Relaxed structures: BeZnSe2

Films of BeZnSe2 were cut with (010), (100) or (110) faces. Each has the bulk's composition, and bare surfaces. Indices refer to the conventional cell of the ordered crystal (Pmn21). On the cubic axes of the simpler crystal in which Be and Zn aren't told apart, (010) is of the type {110}, (100) is of the type {110} and (110) is of the type {310}. The in-plane lattice was held at the bulk's, and all atoms relaxed.

BeZnSe2 (Pmn21), relaxed in HSE06:
{"group": "Pmn2_1", "cell": {"a": 3.82, "b": 7.694, "c": 5.42}, "sites": [["Be", "2a", 0, 0.6148, 0.9967], ["Se", "2a", 0, 0.3931, 0.7278], ["Se", "2a", 0, 0.859, 0.778], ["Zn", "2a", 0, 0.1371, 0.0001]]}

The (010) surface of BeZnSe2 (Pmn21), 7.6 Å film, relaxed in HSE06:
8
Lattice="5.4198 0 0 0 3.8198 0 0 0 18.545" pbc="T T F"
Se 1.519 1.91 6.32
Zn 0.254 0 6.932
Be 2.544 1.91 8.275
Se 3.827 0 8.478
Se 1.117 1.91 10.067
Be 5.254 0 10.27
Zn 2.964 1.91 11.613
Se 4.229 0 12.225

The (010) surface of BeZnSe2 (Pmn21), 7.6 Å film, relaxed in PBEsol:
8
Lattice="5.3791 0 0 0 3.7929 0 0 0 18.545" pbc="T T F"
Se 1.502 1.896 6.323
Zn 0.266 0 6.976
Be 2.521 1.896 8.276
Se 3.795 0 8.482
Se 1.105 1.896 10.063
Be 5.211 0 10.269
Zn 2.955 1.896 11.569
Se 4.191 0 12.222

The (010) surface of BeZnSe2 (Pmn21), 7.6 Å film, relaxed in r2SCAN:
8
Lattice="5.4113 0 0 0 3.8169 0 0 0 18.545" pbc="T T F"
Se 1.501 1.908 6.317
Zn 0.257 0 6.937
Be 2.543 1.908 8.268
Se 3.83 0 8.469
Se 1.124 1.908 10.076
Be 5.249 0 10.277
Zn 2.963 1.908 11.608
Se 4.207 0 12.228

The (100) surface of BeZnSe2 (Pmn21), 9.5 Å film, relaxed in HSE06:
20
Lattice="7.6939 0 0 0 5.4198 0 0 0 20.5862" pbc="T T F"
Se 6.572 4.212 6.218
Se 3.052 3.957 6.479
Zn 0.998 5.129 6.845
Be 4.783 5.131 6.986
Zn 6.646 2.842 8.25
Se 1.07 1.594 8.335
Se 4.699 1.33 8.438
Be 2.959 2.784 8.367
Be 4.756 0.048 10.293
Zn 1.03 0.118 10.293
Se 3.007 4.023 10.293
Se 6.62 4.251 10.293
Se 4.699 1.33 12.148
Be 2.959 2.784 12.219
Se 1.07 1.594 12.251
Zn 6.646 2.842 12.336
Be 4.783 5.131 13.6
Zn 0.998 5.129 13.741
Se 3.052 3.957 14.107
Se 6.572 4.212 14.368

The (100) surface of BeZnSe2 (Pmn21), 9.5 Å film, relaxed in PBEsol:
20
Lattice="7.6248 0 0 0 5.3791 0 0 0 20.5862" pbc="T T F"
Se 6.522 4.16 6.236
Se 3.017 3.921 6.486
Zn 0.984 5.071 6.908
Be 4.745 5.085 7.02
Zn 6.589 2.834 8.269
Se 4.664 1.335 8.449
Se 1.052 1.583 8.353
Be 2.93 2.773 8.38
Zn 1.017 0.122 10.293
Be 4.716 0.062 10.293
Se 2.974 4.005 10.293
Se 6.567 4.219 10.293
Se 4.664 1.335 12.137
Se 1.052 1.583 12.233
Be 2.93 2.773 12.206
Zn 6.589 2.834 12.318
Be 4.745 5.085 13.566
Zn 0.984 5.071 13.678
Se 3.017 3.921 14.101
Se 6.522 4.16 14.351

The (100) surface of BeZnSe2 (Pmn21), 9.5 Å film, relaxed in r2SCAN:
20
Lattice="7.6757 0 0 0 5.4113 0 0 0 20.5862" pbc="T T F"
Se 6.567 4.193 6.228
Se 3.032 3.96 6.473
Zn 0.989 5.114 6.871
Be 4.774 5.124 6.98
Se 1.059 1.584 8.342
Zn 6.637 2.841 8.257
Se 4.698 1.336 8.433
Be 2.948 2.782 8.363
Zn 1.024 0.116 10.293
Be 4.751 0.055 10.293
Se 2.992 4.026 10.293
Se 6.614 4.237 10.293
Se 4.698 1.336 12.154
Se 1.059 1.584 12.244
Be 2.948 2.782 12.223
Zn 6.637 2.841 12.329
Be 4.774 5.124 13.606
Zn 0.989 5.114 13.715
Se 3.032 3.96 14.113
Se 6.567 4.193 14.359

The (110) surface of BeZnSe2 (Pmn21), 10.2 Å film, relaxed in HSE06:
24
Lattice="5.4198 0 0 0 8.5899 0 0 0 22.4186" pbc="T T F"
Se 3.931 5.982 6.54
Se 1.287 8.263 7.086
Zn 2.84 1.311 7.191
Be 5.055 4.786 7.733
Be 2.713 6.777 8.099
Se 4.384 2.689 8.18
Zn 0.144 0.586 9.034
Se 1.272 5.283 9.093
Zn 2.739 3.49 9.921
Se 3.939 7.583 9.959
Se 1.532 1.552 10.796
Be 0.017 6.091 10.781
Se 4.242 4.408 11.623
Be 2.727 8.459 11.637
Zn 0.029 2.469 12.497
Se 1.229 6.967 12.46
Se 3.982 0.677 13.326
Zn 2.854 5.374 13.385
Se 1.674 3.271 14.239
Be 0.003 7.773 14.32
Be 2.345 1.174 14.686
Zn 0.13 4.648 15.227
Se 3.997 6.287 15.332
Se 1.221 8.568 15.879

The (110) surface of BeZnSe2 (Pmn21), 10.2 Å film, relaxed in PBEsol:
24
Lattice="5.3791 0 0 0 8.5161 0 0 0 22.4186" pbc="T T F"
Se 3.947 6.006 6.561
Se 1.225 8.163 7.108
Zn 2.805 1.244 7.303
Be 5.018 4.759 7.756
Be 2.691 6.735 8.13
Se 4.351 2.669 8.203
Zn 0.133 0.59 9.047
Se 1.285 5.221 9.106
Zn 2.732 3.441 9.93
Se 3.905 7.524 9.967
Se 1.513 1.538 10.797
Be 0.023 6.034 10.773
Se 4.203 4.371 11.622
Be 2.712 8.391 11.646
Zn 0.042 2.468 12.489
Se 1.216 6.901 12.451
Se 3.975 0.688 13.313
Zn 2.823 5.318 13.372
Se 1.662 3.239 14.215
Be 0.002 7.69 14.289
Be 2.329 1.149 14.663
Zn 0.116 4.665 15.116
Se 3.914 6.261 15.311
Se 1.257 8.419 15.858

The (110) surface of BeZnSe2 (Pmn21), 10.2 Å film, relaxed in r2SCAN:
24
Lattice="5.4113 0 0 0 8.5724 0 0 0 22.4186" pbc="T T F"
Se 3.935 5.974 6.528
Se 1.271 8.258 7.091
Zn 2.824 1.302 7.245
Be 5.055 4.773 7.721
Be 2.712 6.761 8.088
Se 4.371 2.681 8.193
Zn 0.139 0.594 9.035
Se 1.28 5.259 9.09
Zn 2.735 3.477 9.927
Se 3.942 7.576 9.956
Se 1.52 1.555 10.793
Be 0.023 6.073 10.781
Se 4.226 4.392 11.625
Be 2.728 8.447 11.637
Zn 0.03 2.471 12.491
Se 1.237 6.944 12.463
Se 3.985 0.689 13.328
Zn 2.845 5.353 13.384
Se 1.665 3.266 14.225
Be 0.006 7.758 14.331
Be 2.349 1.175 14.698
Zn 0.118 4.645 15.174
Se 3.977 6.262 15.328
Se 1.229 8.546 15.891
